Relaxed structures: LaYS2

In LaYS2, every Y atom was replaced by Sc or Lu. Each began in the structure of LaYS2, and the atoms and the lattice relaxed within its symmetry.

LaYS2 (R-3m), relaxed in r2SCAN+rVV10:
{"group": "R-3m", "cell": {"a": 3.982, "c": 20.075}, "sites": [["La", "3a", 0, 0, 0], ["S", "6c", 0, 0, 0.2428], ["Y", "3b", 0, 0, 0.5]]}

LaYS2 (R-3m), relaxed in HSE06:
{"group": "R-3m", "cell": {"a": 3.971, "c": 20.129}, "sites": [["La", "3a", 0, 0, 0], ["S", "6c", 0, 0, 0.2425], ["Y", "3b", 0, 0, 0.5]]}

LaYS2 (R-3m), relaxed in HISS:
{"group": "R-3m", "cell": {"a": 3.966, "c": 20.205}, "sites": [["La", "3a", 0, 0, 0], ["S", "6c", 0, 0, 0.242], ["Y", "3b", 0, 0, 0.5]]}

LaScS2 (R-3m), relaxed in PBEsol:
{"group": "R-3m", "cell": {"a": 3.808, "c": 19.558}, "sites": [["La", "3a", 0, 0, 0], ["S", "6c", 0, 0, 0.2379], ["Sc", "3b", 0, 0, 0.5]]}

LaScS2 (R-3m), relaxed in HSE06:
{"group": "R-3m", "cell": {"a": 3.816, "c": 19.987}, "sites": [["La", "3a", 0, 0, 0], ["S", "6c", 0, 0, 0.237], ["Sc", "3b", 0, 0, 0.5]]}

LaScS2 (R-3m), relaxed in HISS:
{"group": "R-3m", "cell": {"a": 3.806, "c": 20.104}, "sites": [["La", "3a", 0, 0, 0], ["S", "6c", 0, 0, 0.2364], ["Sc", "3b", 0, 0, 0.5]]}

LaLuS2 (R-3m), relaxed in PBEsol:
{"group": "R-3m", "cell": {"a": 3.86, "c": 19.928}, "sites": [["La", "3a", 0, 0, 0], ["Lu", "3b", 0, 0, 0.5], ["S", "6c", 0, 0, 0.2402]]}

LaLuS2 (R-3m), relaxed in r2SCAN+rVV10:
{"group": "R-3m", "cell": {"a": 3.884, "c": 20.239}, "sites": [["La", "3a", 0, 0, 0], ["Lu", "3b", 0, 0, 0.5], ["S", "6c", 0, 0, 0.2393]]}

LaLuS2 (R-3m), relaxed in HSE06:
{"group": "R-3m", "cell": {"a": 3.892, "c": 20.323}, "sites": [["La", "3a", 0, 0, 0], ["Lu", "3b", 0, 0, 0.5], ["S", "6c", 0, 0, 0.2397]]}

LaLuS2 (R-3m), relaxed in HISS:
{"group": "R-3m", "cell": {"a": 3.886, "c": 20.403}, "sites": [["La", "3a", 0, 0, 0], ["Lu", "3b", 0, 0, 0.5], ["S", "6c", 0, 0, 0.2391]]}

LaScS2 (R-3m), held on the lattice of LaYS2, relaxed in r2SCAN:
{"group": "R-3m", "cell": {"a": 3.997, "c": 20.145}, "sites": [["La", "3a", 0, 0, 0], ["S", "6c", 0, 0, 0.2379], ["Sc", "3b", 0, 0, 0.5]]}

LaScS2 (R-3m), held on the lattice of LaYS2, relaxed in PBEsol:
{"group": "R-3m", "cell": {"a": 3.948, "c": 19.828}, "sites": [["La", "3a", 0, 0, 0], ["S", "6c", 0, 0, 0.2382], ["Sc", "3b", 0, 0, 0.5]]}

LaScS2 (R-3m), held on the lattice of LaYS2, relaxed in HSE06:
{"group": "R-3m", "cell": {"a": 3.971, "c": 20.129}, "sites": [["La", "3a", 0, 0, 0], ["S", "6c", 0, 0, 0.2371], ["Sc", "3b", 0, 0, 0.5]]}

LaScS2 (R-3m), held on the lattice of LaYS2, relaxed in HISS:
{"group": "R-3m", "cell": {"a": 3.967, "c": 20.203}, "sites": [["La", "3a", 0, 0, 0], ["S", "6c", 0, 0, 0.2363], ["Sc", "3b", 0, 0, 0.5]]}
